Ag4Sn2BiSb (F222)

Ag4Sn2BiSb was built from Au4Sn2BiSb (Fmmm) by rearranging the Sn and Sb atoms into a pattern of space group I-4m2, then replacing Au by Ag.

How was it computed?
Structure relaxed by PBEsol in the program GPAW. Also run on that structure: the hybrid HSE06 (VASP).

Computing times, on virtual CPUs of a shared Intel Xeon server
Method | k-points | One run
PBEsol (GPAW) | 8×8×8 | 3.2 min on 8 CPUs
HSE06 (VASP) | 6×6×6 | not given
HSE12s (VASP) | 6×6×6 | not given
One run is the wall time to compute the 8-atom cell from scratch, at fixed geometry with those k-points, plus any analysis of its bands, orbitals and charges, which differs between methods. HSE06 (VASP) takes its exact exchange from every second k-point along each axis.

A machine-learned potential finds that this structure, once disturbed, distorts and gains at least 150 meV per atom. The relaxed crystal lies within 0.1 Å of the higher symmetry I-4m2. In a test of crystals so near a higher symmetry, about one in twenty had stopped over 1 meV per atom short of its minimum. HSE06 tends to make a metal's bands too wide and its moments too large, so a GGA is often nearer to measurement. The density of states is a broadened average over interpolated bands, and can be 20% or more from the value at the Fermi level itself. A review of the runs doubts the formation energy, as the cell's symmetry or starting geometry may have kept it from a lower structure.

Where are the atoms?
data_Ag4Sn2BiSb
_symmetry_space_group_name_H-M 'F222'
_symmetry_Int_Tables_number 22
_cell_length_a 8.063
_cell_length_b 8.115
_cell_length_c 11.402
_cell_angle_alpha 90
_cell_angle_beta 90
_cell_angle_gamma 90
loop_
_atom_site_label
_atom_site_fract_x
_atom_site_fract_y
_atom_site_fract_z
Sn1 0.25 0.25 0.25
Sb1 0.25 0.25 0.75
Sn2 0 0 0.5
Ag1 0.25 0.25 0.0021
Ag2 0 0 0.2567
Bi1 0 0 0

What is known of its stability?
In PBEsol it is unstable against its elements.

What does the calculation predict?
Method | Formation energy (eV/atom) | Volume per atom (Å³) | Density of states at E_F (states/eV per atom)
PBEsol | 0.162 | 23.32 | 0.46
HSE06 | n/a | n/a | 0.39

It has no band gap in PBEsol. It has none in HSE06 or HSE12s either. PBEsol in the program VASP has no result, as it relaxes the crystal to another structure. r2SCAN in the program VASP has no result, as it relaxes the crystal to another structure.